Relaxed structures: Ag4Sn

In Ag4Sn, every Sn atom was replaced by Al, In, Pt or Pb. Each began in the structure of Ag4Sn, and the atoms and the lattice relaxed within its symmetry.

Ag4Sn (R-3m), relaxed in PBEsol (our DFT code):
{"group": "R-3m", "cell": {"a": 3.016, "c": 34.962}, "sites": [["Ag", "6c", 0, 0, 0.1987], ["Ag", "6c", 0, 0, 0.4038], ["Sn", "3a", 0, 0, 0]]}

Ag4Sn (R-3m), relaxed in BEEF-vdW (VASP):
{"group": "R-3m", "cell": {"a": 3.122, "c": 36.322}, "sites": [["Ag", "6c", 0, 0, 0.1988], ["Ag", "6c", 0, 0, 0.4038], ["Sn", "3a", 0, 0, 0]]}

Ag4Sn (R-3m), relaxed in r2SCAN (our DFT code):
{"group": "R-3m", "cell": {"a": 3.053, "c": 35.445}, "sites": [["Ag", "6c", 0, 0, 0.1987], ["Ag", "6c", 0, 0, 0.4041], ["Sn", "3a", 0, 0, 0]]}

Ag4Sn (R-3m), relaxed in HSE06 (our DFT code):
{"group": "R-3m", "cell": {"a": 3.065, "c": 35.92}, "sites": [["Ag", "6c", 0, 0, 0.1988], ["Ag", "6c", 0, 0, 0.4037], ["Sn", "3a", 0, 0, 0]]}

Ag4Sn (R-3m), relaxed in LDA (SIESTA):
{"group": "R-3m", "cell": {"a": 2.981, "c": 34.742}, "sites": [["Ag", "6c", 0, 0, 0.1986], ["Ag", "6c", 0, 0, 0.4042], ["Sn", "3a", 0, 0, 0]]}

Ag4Al (R-3m), relaxed in PBEsol (our DFT code):
{"group": "R-3m", "cell": {"a": 2.887, "c": 34.139}, "sites": [["Ag", "6c", 0, 0, 0.2008], ["Ag", "6c", 0, 0, 0.397], ["Al", "3a", 0, 0, 0]]}

Ag4Al (R-3m), relaxed in BEEF-vdW (VASP):
{"group": "R-3m", "cell": {"a": 2.971, "c": 35.376}, "sites": [["Ag", "6c", 0, 0, 0.2011], ["Ag", "6c", 0, 0, 0.3964], ["Al", "3a", 0, 0, 0]]}

Ag4Al (R-3m), relaxed in LDA (SIESTA):
{"group": "R-3m", "cell": {"a": 2.858, "c": 33.855}, "sites": [["Ag", "6c", 0, 0, 0.2008], ["Ag", "6c", 0, 0, 0.3975], ["Al", "3a", 0, 0, 0]]}

Ag4In (R-3m), relaxed in PBEsol (our DFT code):
{"group": "R-3m", "cell": {"a": 2.979, "c": 34.945}, "sites": [["Ag", "6c", 0, 0, 0.1991], ["Ag", "6c", 0, 0, 0.4027], ["In", "3a", 0, 0, 0]]}

Ag4In (R-3m), relaxed in BEEF-vdW (VASP):
{"group": "R-3m", "cell": {"a": 3.084, "c": 36.484}, "sites": [["Ag", "6c", 0, 0, 0.199], ["Ag", "6c", 0, 0, 0.4032], ["In", "3a", 0, 0, 0]]}

Ag4In (R-3m), relaxed in LDA (SIESTA):
{"group": "R-3m", "cell": {"a": 2.938, "c": 34.75}, "sites": [["Ag", "6c", 0, 0, 0.199], ["Ag", "6c", 0, 0, 0.4029], ["In", "3a", 0, 0, 0]]}

Ag4Pt (R-3m), relaxed in BEEF-vdW (VASP):
{"group": "R-3m", "cell": {"a": 2.906, "c": 36.414}, "sites": [["Ag", "6c", 0, 0, 0.2007], ["Ag", "6c", 0, 0, 0.3986], ["Pt", "3a", 0, 0, 0]]}

Ag4Pt (R-3m), relaxed in LDA (SIESTA):
{"group": "R-3m", "cell": {"a": 2.794, "c": 34.87}, "sites": [["Ag", "6c", 0, 0, 0.2004], ["Ag", "6c", 0, 0, 0.3994], ["Pt", "3a", 0, 0, 0]]}

Ag4Pb (R-3m), unstable to distortion according to a learned potential, relaxed in BEEF-vdW (VASP):
{"group": "R-3m", "cell": {"a": 3.199, "c": 36.627}, "sites": [["Ag", "6c", 0, 0, 0.1977], ["Ag", "6c", 0, 0, 0.4069], ["Pb", "3a", 0, 0, 0]]}

Ag4Pb (R-3m), unstable to distortion according to a learned potential, relaxed in r2SCAN (our DFT code):
{"group": "R-3m", "cell": {"a": 3.125, "c": 35.643}, "sites": [["Ag", "6c", 0, 0, 0.1977], ["Ag", "6c", 0, 0, 0.4071], ["Pb", "3a", 0, 0, 0]]}

Ag4Pb (R-3m), unstable to distortion according to a learned potential, relaxed in HSE06 (our DFT code):
{"group": "R-3m", "cell": {"a": 3.144, "c": 36.024}, "sites": [["Ag", "6c", 0, 0, 0.198], ["Ag", "6c", 0, 0, 0.4063], ["Pb", "3a", 0, 0, 0]]}

Ag4Pb (R-3m), unstable to distortion according to a learned potential, relaxed in LDA (SIESTA):
{"group": "R-3m", "cell": {"a": 3.039, "c": 35.017}, "sites": [["Ag", "6c", 0, 0, 0.1977], ["Ag", "6c", 0, 0, 0.4068], ["Pb", "3a", 0, 0, 0]]}

Ag4Al (R-3m), held on the lattice of Ag4Sn, relaxed in PBEsol (our DFT code):
{"group": "R-3m", "cell": {"a": 3.017, "c": 34.956}, "sites": [["Ag", "6c", 0, 0, 0.2009], ["Ag", "6c", 0, 0, 0.3968], ["Al", "3a", 0, 0, 0]]}

Ag4Al (R-3m), held on the lattice of Ag4Sn, relaxed in BEEF-vdW (VASP):
{"group": "R-3m", "cell": {"a": 3.122, "c": 36.32}, "sites": [["Ag", "6c", 0, 0, 0.2015], ["Ag", "6c", 0, 0, 0.3955], ["Al", "3a", 0, 0, 0]]}

Ag4Al (R-3m), held on the lattice of Ag4Sn, relaxed in r2SCAN (our DFT code):
{"group": "R-3m", "cell": {"a": 3.053, "c": 35.445}, "sites": [["Ag", "6c", 0, 0, 0.2012], ["Ag", "6c", 0, 0, 0.3964], ["Al", "3a", 0, 0, 0]]}

Ag4Al (R-3m), held on the lattice of Ag4Sn, relaxed in LDA (SIESTA):
{"group": "R-3m", "cell": {"a": 2.981, "c": 34.74}, "sites": [["Ag", "6c", 0, 0, 0.2008], ["Ag", "6c", 0, 0, 0.3975], ["Al", "3a", 0, 0, 0]]}
